Crystal record: TiCoCu2Al8 (P422)

This crystal was derived from TiRhCu2Al8 (P422; itself made from Al2Cu by substitution) by replacing Rh by Co.

How was it computed?
VASP relaxed the cell in PBEsol, with PBE PAW potentials (Al, Ti_sv, Co, Cu), a 500 eV cutoff, Gaussian smearing of 0.1 eV. A copy was also relaxed with the machine-learned potential SevenNet-0.

Computing times, on virtual CPUs of a shared server
Method | k-points | One run
PBEsol (VASP) | 6×6×7 | 3.8 min on 1 CPU
SevenNet-0 | n/a | under 1 s on 1 CPU
One run is the wall time to compute the 12-atom cell from scratch, at fixed geometry with those k-points, plus any analysis of its bands, orbitals and charges, which differs between methods.

The density of states is a broadened average over interpolated bands, and can be 20% or more from the value at the Fermi level itself. The properties listed below are for a state with no moment on Co.

What does the calculation predict?
Method | Formation energy (eV/atom) | Volume per atom (Å³) | Bulk modulus (GPa) | Density of states within 0.4 eV of E_F (states/eV per atom)
PBEsol | −0.172 | 15.00 | n/a | 0.47
SevenNet-0 | −0.275 | 15.07 | 99 | n/a

It has no band gap in PBEsol.

What is known of its stability?
At 0 K, SevenNet-0 finds no imaginary vibration in a supercell of 24 atoms.

Where are the atoms?
The crystal is tetragonal (P422). Its primitive cell in POSCAR format:
TiCoCu2Al8
1.0
6.0748 0 0
0 6.0748 0
0 0 4.8761
Al Ti Cu Co
8 1 2 1
Direct
0.1596 0.3376 0.7332
0.6624 0.1596 0.7332
0.8404 0.3376 0.2668
0.3376 0.1596 0.2668
0.6624 0.8404 0.2668
0.1596 0.6624 0.2668
0.3376 0.8404 0.7332
0.8404 0.6624 0.7332
0.5 0.5 0
0 0 0.5
0 0 0
0.5 0.5 0.5